Relaxed structures: ScGeSe3

Biaxial strain was applied to ScGeSe3 in the (010) plane. Positive strain is tensile. Indices refer to the conventional cell of the ordered crystal (Cmc21). The atoms and the rest of the lattice relaxed, so that the only stress is the imposed one.

ScGeSe3 (Cmc21), -0.5% biaxial strain in the (010) plane, relaxed in r2SCAN+rVV10:
{"group": "Cmc2_1", "cell": {"a": 3.759, "b": 18.992, "c": 6.666}, "sites": [["Ge", "4a", 0, 0.3551, 0.4966], ["Sc", "4a", 0, 0.1671, 0.5031], ["Se", "4a", 0, 0.0803, 0.8303], ["Se", "4a", 0, 0.2524, 0.181], ["Se", "4a", 0, 0.4113, 0.8316]]}

ScGeSe3 (Cmc21), -0.5% biaxial strain in the (010) plane, relaxed in rVV10:
{"group": "Cmc2_1", "cell": {"a": 3.842, "b": 19.058, "c": 6.75}, "sites": [["Ge", "4a", 0, 0.3597, 0.4938], ["Sc", "4a", 0, 0.1665, 0.5045], ["Se", "4a", 0, 0.075, 0.8237], ["Se", "4a", 0, 0.2532, 0.1819], ["Se", "4a", 0, 0.4134, 0.8387]]}

ScGeSe3 (Cmc21), +0.5% biaxial strain in the (010) plane, relaxed in r2SCAN+rVV10:
{"group": "Cmc2_1", "cell": {"a": 3.797, "b": 18.84, "c": 6.733}, "sites": [["Ge", "4a", 0, 0.3552, 0.497], ["Sc", "4a", 0, 0.1673, 0.5026], ["Se", "4a", 0, 0.0806, 0.8312], ["Se", "4a", 0, 0.2526, 0.1809], ["Se", "4a", 0, 0.4108, 0.8309]]}

ScGeSe3 (Cmc21), +0.5% biaxial strain in the (010) plane, relaxed in rVV10:
{"group": "Cmc2_1", "cell": {"a": 3.88, "b": 18.887, "c": 6.818}, "sites": [["Ge", "4a", 0, 0.36, 0.0058], ["Sc", "4a", 0, 0.1667, 0.9958], ["Se", "4a", 0, 0.0752, 0.6754], ["Se", "4a", 0, 0.2533, 0.3185], ["Se", "4a", 0, 0.4131, 0.6618]]}

ScGeSe3 (Cmc21), +1% biaxial strain in the (010) plane, relaxed in r2SCAN+rVV10:
{"group": "Cmc2_1", "cell": {"a": 3.816, "b": 18.762, "c": 6.766}, "sites": [["Ge", "4a", 0, 0.3553, 0.0029], ["Sc", "4a", 0, 0.1675, 0.9976], ["Se", "4a", 0, 0.0807, 0.6683], ["Se", "4a", 0, 0.2528, 0.3192], ["Se", "4a", 0, 0.4106, 0.6694]]}

ScGeSe3 (Cmc21), +1% biaxial strain in the (010) plane, relaxed in rVV10:
{"group": "Cmc2_1", "cell": {"a": 3.9, "b": 18.801, "c": 6.852}, "sites": [["Ge", "4a", 0, 0.3601, 0.0057], ["Sc", "4a", 0, 0.1668, 0.996], ["Se", "4a", 0, 0.0752, 0.6749], ["Se", "4a", 0, 0.2534, 0.3188], ["Se", "4a", 0, 0.4129, 0.6621]]}

ScGeSe3 (Cmc21), +1% biaxial strain in the (010) plane, other dimensions held, relaxed in r2SCAN+rVV10:
{"group": "Cmc2_1", "cell": {"a": 3.816, "b": 18.913, "c": 6.766}, "sites": [["Ge", "4a", 0, 0.3549, 0.0028], ["Sc", "4a", 0, 0.168, 0.9977], ["Se", "4a", 0, 0.0816, 0.6686], ["Se", "4a", 0, 0.2528, 0.3191], ["Se", "4a", 0, 0.4097, 0.6692]]}

ScGeSe3 (Cmc21), +1% biaxial strain in the (010) plane, other dimensions held, relaxed in rVV10:
{"group": "Cmc2_1", "cell": {"a": 3.9, "b": 18.973, "c": 6.852}, "sites": [["Ge", "4a", 0, 0.3598, 0.0059], ["Sc", "4a", 0, 0.1672, 0.996], ["Se", "4a", 0, 0.0761, 0.6755], ["Se", "4a", 0, 0.2535, 0.3182], ["Se", "4a", 0, 0.412, 0.6618]]}
